Relaxed structures: CsNaPdI2Br4

Hydrostatic pressure was applied to CsNaPdI2Br4. The atoms and the lattice relaxed at each pressure.

CsNaPdI2Br4 (I-4m2), unstable to distortion according to a learned potential, relaxed in r2SCAN+D3(BJ)-ATM:
{"group": "I-4m2", "cell": {"a": 8.319, "c": 8.814}, "sites": [["Br", "8g", 0.2089, 0.2089, 0], ["Cs", "2d", 0, 0.5, 0.75], ["I", "4e", 0, 0, 0.337], ["Na", "2c", 0, 0.5, 0.25], ["Pd", "2a", 0, 0, 0]]}

CsNaPdI2Br4 (I-4m2), at 1.5 GPa, relaxed in r2SCAN:
{"group": "I-4m2", "cell": {"a": 8.174, "c": 8.7}, "sites": [["Br", "8g", 0.2121, 0.2121, 0], ["Cs", "2d", 0, 0.5, 0.75], ["I", "4e", 0, 0, 0.3342], ["Na", "2c", 0, 0.5, 0.25], ["Pd", "2a", 0, 0, 0]]}

CsNaPdI2Br4 (I-4m2), at 1.5 GPa, relaxed in LDA:
{"group": "I-4m2", "cell": {"a": 7.837, "c": 8.485}, "sites": [["Br", "8g", 0.2187, 0.2187, 0], ["Cs", "2d", 0, 0.5, 0.75], ["I", "4e", 0, 0, 0.3259], ["Na", "2c", 0, 0.5, 0.25], ["Pd", "2a", 0, 0, 0]]}

CsNaPdI2Br4 (I-4m2), at 1.5 GPa, relaxed in r2SCAN+D3(BJ)-ATM:
{"group": "I-4m2", "cell": {"a": 8.113, "c": 8.651}, "sites": [["Br", "8g", 0.2135, 0.2135, 0], ["Cs", "2d", 0, 0.5, 0.75], ["I", "4e", 0, 0, 0.3331], ["Na", "2c", 0, 0.5, 0.25], ["Pd", "2a", 0, 0, 0]]}

CsNaPdI2Br4 (I-4m2), at 3 GPa, relaxed in r2SCAN:
{"group": "I-4m2", "cell": {"a": 8.017, "c": 8.579}, "sites": [["Br", "8g", 0.2156, 0.2156, 0], ["Cs", "2d", 0, 0.5, 0.75], ["I", "4e", 0, 0, 0.3314], ["Na", "2c", 0, 0.5, 0.25], ["Pd", "2a", 0, 0, 0]]}

CsNaPdI2Br4 (I-4m2), at 3 GPa, relaxed in LDA:
{"group": "I-4m2", "cell": {"a": 7.719, "c": 8.405}, "sites": [["Br", "8g", 0.2214, 0.2214, 0], ["Cs", "2d", 0, 0.5, 0.75], ["I", "4e", 0, 0, 0.324], ["Na", "2c", 0, 0.5, 0.25], ["Pd", "2a", 0, 0, 0]]}

CsNaPdI2Br4 (I-4m2), at 3 GPa, relaxed in r2SCAN+D3(BJ)-ATM:
{"group": "I-4m2", "cell": {"a": 7.967, "c": 8.54}, "sites": [["Br", "8g", 0.2167, 0.2167, 0], ["Cs", "2d", 0, 0.5, 0.75], ["I", "4e", 0, 0, 0.3305], ["Na", "2c", 0, 0.5, 0.25], ["Pd", "2a", 0, 0, 0]]}

CsNaPdI2Br4 (I-4m2), at 6 GPa, relaxed in r2SCAN:
{"group": "I-4m2", "cell": {"a": 7.708, "c": 8.535}, "sites": [["Br", "8g", 0.2245, 0.2245, 0], ["Cs", "2d", 0, 0.5, 0.75], ["I", "4e", 0, 0, 0.314], ["Na", "2c", 0, 0.5, 0.25], ["Pd", "2a", 0, 0, 0]]}

CsNaPdI2Br4 (I-4m2), at 6 GPa, relaxed in LDA:
{"group": "I-4m2", "cell": {"a": 7.486, "c": 8.375}, "sites": [["Br", "8g", 0.2281, 0.2281, 0], ["Cs", "2d", 0, 0.5, 0.75], ["I", "4e", 0, 0, 0.3127], ["Na", "2c", 0, 0.5, 0.25], ["Pd", "2a", 0, 0, 0]]}

CsNaPdI2Br4 (I-4m2), at 6 GPa, relaxed in r2SCAN+D3(BJ)-ATM:
{"group": "I-4m2", "cell": {"a": 7.669, "c": 8.51}, "sites": [["Br", "8g", 0.2253, 0.2253, 0], ["Cs", "2d", 0, 0.5, 0.75], ["I", "4e", 0, 0, 0.3135], ["Na", "2c", 0, 0.5, 0.25], ["Pd", "2a", 0, 0, 0]]}
